Crystal record: Pt3Pd5Ge8 (Pm)

The starting structure is that of PdGe (Pnma), with 3/8 of the Pd replaced by Pt in one ordered arrangement.

Method
VASP relaxed the cell in PBE, with PBE PAW potentials (Ge_d, Pd, Pt), a 500 eV cutoff, Gaussian smearing of 0.1 eV. A copy was also relaxed with the machine-learned potential MACE-MPA-0.

Computing times, on virtual CPUs of a shared server
Method | k-points | One run
PBE (VASP) | 5×8×3 | 2.5 min on 8 CPUs
r2SCAN (VASP) | 5×8×3 | 3 min on 12 CPUs
MACE-MPA-0 | n/a | under 1 s on 1 CPU
One run is the wall time to compute the 16-atom cell from scratch, at fixed geometry with those k-points, plus any analysis of its bands, orbitals and charges, which differs between methods.

The density of states is a broadened average over interpolated bands, and can be 20% or more from the value at the Fermi level itself.

Structure
The crystal is monoclinic (Pm). Its primitive cell in extended XYZ format, in Å:
16
Lattice="0 0.0056 5.8124 3.6788 0 0 0 12.5143 -0.0034" pbc="T T T"
Ge 1.839 3.664 4.725
Ge 0 2.588 1.108
Ge 1.839 5.738 1.818
Ge 0 0.517 3.973
Ge 1.839 9.906 4.732
Ge 0 8.881 1.074
Ge 1.839 11.989 1.818
Ge 0 6.793 3.991
Pd 1.839 1.207 5.795
Pd 1.839 7.458 5.798
Pd 0 11.331 0.015
Pd 1.839 8.184 2.882
Pd 0 10.588 2.927
Pt 0 5.059 0.002
Pt 1.839 1.925 2.908
Pt 0 4.332 2.907

Stability
At 0 K, MACE-MPA-0 finds no imaginary vibration in a supercell of 64 atoms.

Properties
Property | Method and value
Formation energy (eV/atom) | PBE gives −0.457, MACE-MPA-0 gives −0.473
Volume per atom (Å³) | PBE gives 16.72, MACE-MPA-0 gives 16.61
Bulk modulus (GPa) | MACE-MPA-0 gives 123
Density of states within 0.4 eV of E_F (states/eV per atom) | PBE gives 0.31

It has no band gap in PBE.